Relaxed structures: Sn3GeO8

In Sn3GeO8, one Sn atom in 6 (site 2 of 2) was replaced by In, Sb or Bi. All runs used one cell of 24 atoms, in which the atoms and the lattice relaxed.

In substituting for Sn (site 2 of 2) in Sn3GeO8 (Immm), 1 in 6, relaxed in PBEsol (VASP):
24
Lattice="-6.2875 0 0 0 -6.647 0 0 0 6.7068" pbc="T T T"
O -4.833 -3.323 0.421
O -1.472 -3.323 0.405
O -3.095 -5.309 1.677
O -0.06 -5.251 1.677
Sn -3.149 -3.323 1.677
Ge -0.02 -3.323 1.677
O -0.06 -1.396 1.677
O -3.095 -1.337 1.677
In -4.725 0 1.677
Sn -1.58 0 1.677
O -4.833 -3.323 2.933
O -1.472 -3.323 2.948
O -4.586 0 3.805
O -1.672 0 3.786
O -3.138 -4.664 5.03
O -6.285 -4.627 5.03
Sn -4.716 -3.323 5.03
Sn -1.566 -3.323 5.03
O -6.285 -2.02 5.03
O -3.138 -1.983 5.03
Sn -6.265 0 5.03
Ge -3.149 0 5.03
O -4.586 0 6.256
O -1.672 0 6.274

Sb substituting for Sn (site 2 of 2) in Sn3GeO8 (Immm), 1 in 6, relaxed in PBEsol (VASP):
24
Lattice="-6.3128 0 0 0 -6.6726 0 0 0 6.6607" pbc="T T T"
O -4.838 -3.336 0.419
O -1.478 -3.336 0.421
O -3.179 -5.375 1.665
O -6.301 -5.319 1.665
Ge -6.311 -3.336 1.665
Sn -3.16 -3.336 1.665
O -6.301 -1.353 1.665
O -3.179 -1.297 1.665
Sb -4.734 0 1.665
Sn -1.577 0 1.665
O -4.838 -3.336 2.911
O -1.478 -3.336 2.909
O -4.63 0 3.73
O -1.681 0 3.741
O -6.31 -4.652 4.995
O -3.157 -4.695 4.995
Sn -4.735 -3.336 4.995
Sn -1.576 -3.336 4.995
O -6.31 -2.021 4.995
O -3.157 -1.978 4.995
Ge -3.133 0 4.995
Sn -0.007 0 4.995
O -4.63 0 6.261
O -1.681 0 6.25

Bi substituting for Sn (site 2 of 2) in Sn3GeO8 (Immm), 1 in 6, spin-polarized, relaxed in PBEsol (VASP):
24
Lattice="-6.3546 0 0 0 -6.6874 0 0 0 6.7143" pbc="T T T"
O -4.879 -3.344 0.432
O -1.499 -3.344 0.409
O -3.108 -5.345 1.679
O -0.097 -5.271 1.679
Sn -3.176 -3.344 1.679
Ge -0.037 -3.344 1.679
O -0.097 -1.416 1.679
O -3.108 -1.342 1.679
Bi -4.775 0 1.679
Sn -1.592 0 1.679
O -4.879 -3.344 2.925
O -1.499 -3.344 2.948
O -4.635 0 3.838
O -1.686 0 3.782
O -6.346 -4.659 5.036
O -3.168 -4.694 5.036
Sn -4.761 -3.344 5.036
Sn -1.58 -3.344 5.036
O -6.346 -2.028 5.036
O -3.168 -1.994 5.036
Ge -3.137 0 5.036
Sn -0.008 0 5.036
O -4.635 0 6.233
O -1.686 0 6.29
